Hf3ZrC2Te2 (P3m1)

The starting structure is a calculated one from the Open Quantum Materials Database.

Structure relaxed by PBEsol in our DFT code. Relaxed separately: the hybrid HSE06 (our DFT code), the machine-learned potential PET-OMat-S and r2SCAN (our DFT code).

Computing times, on virtual CPUs of a shared AMD EPYC server
Method | k-points | One run
PBEsol (our DFT code) | 13×13×3 | 65 s on 1 CPU
r2SCAN (our DFT code) | 13×13×3 | 70 s on 1 CPU
TM (VASP) | 13×13×3 | not given
HSE06 (our DFT code) | 11×11×3 | 59 s on 8 CPUs
PET-OMat-S | n/a | under 1 s on 1 CPU
One run is the wall time to compute the 8-atom cell from scratch, at fixed geometry with those k-points, plus any analysis of its bands, orbitals and charges, which differs between methods.

The formation energy's elemental references include diamond-cubic C. HSE06 tends to make a metal's bands too wide and its moments too large, so a GGA is often nearer to measurement. The density of states is a broadened average over interpolated bands, and can be 20% or more from the value at the Fermi level itself.

Property | PBEsol | HSE06 | PET-OMat-S | r2SCAN
Formation energy (eV/atom) | −0.949 | −1.002 | −0.904 | −0.999
Volume per atom (Å³) | 17.21 | 17.56 | 17.87 | 17.73
Bulk modulus (GPa) | 154 | n/a | 142 | 148
Density of states at E_F (states/eV per atom) | 0.23 | 0.18 | n/a | 0.21
Shear modulus (GPa) | 105 | n/a | 92 | 102
Debye temperature from elasticity (K) | 396 | n/a | 373 | 391
Highest phonon at Γ (cm⁻¹) | 549 | n/a | 529 | 523

It has no band gap in PBEsol, and the states at the Fermi level are mainly Hf d and Zr d. It has none in HSE06 either.

At 0 K, PBEsol finds no imaginary vibration at the zone centre.

The crystal is trigonal (P3m1). Its primitive cell in extended XYZ format, in Å:
8
Lattice="3.4864 0 0 -1.7432 3.0193 0 0 0 13.0768" pbc="T T T"
C 1.743 1.006 5.376
C 1.743 1.006 11.973
Zr 0 2.013 10.764
Te 0 0 8.627
Te 0 2.013 2.124
Hf 0 0 0.012
Hf 0 0 4.229
Hf 0 2.013 6.528